Relaxed structures: BaSrCaMgSi2O8

In BaSrCaMgSi2O8, every Si atom was replaced by Ge or Sn. Each began in the structure of BaSrCaMgSi2O8, and the atoms and the lattice relaxed within its symmetry.

BaSrCaMgSi2O8 (P3m1), unstable to distortion according to a learned potential, relaxed in PBE (VASP):
{"group": "P3m1", "cell": {"a": 5.529, "c": 6.979}, "sites": [["Ba", "1b", "1/3", "2/3", 0.4991], ["Ca", "1a", 0, 0, 0.1672], ["Mg", "1b", "1/3", "2/3", 0.9999], ["O", "1a", 0, 0, 0.4925], ["O", "1c", "2/3", "1/3", 0.5029], ["O", "3d", 0.1581, 0.3163, 0.8223], ["O", "3d", 0.508, 0.0161, 0.1771], ["Si", "1a", 0, 0, 0.7265], ["Si", "1c", "2/3", "1/3", 0.2721], ["Sr", "1c", "2/3", "1/3", 0.8415]]}

BaSrCaMgGe2O8 (P3m1), held on the lattice of BaSrCaMgSi2O8, relaxed in PBE (VASP):
{"group": "P3m1", "cell": {"a": 5.529, "c": 6.979}, "sites": [["Ba", "1b", "1/3", "2/3", 0.499], ["Ca", "1a", 0, 0, 0.1426], ["Ge", "1a", 0, 0, 0.7102], ["Ge", "1c", "2/3", "1/3", 0.2874], ["Mg", "1b", "1/3", "2/3", 0.0003], ["O", "1a", 0, 0, 0.4608], ["O", "1c", "2/3", "1/3", 0.5333], ["O", "3d", 0.1643, 0.3285, 0.8251], ["O", "3d", 0.5011, 0.0021, 0.1765], ["Sr", "1c", "2/3", "1/3", 0.8617]]}
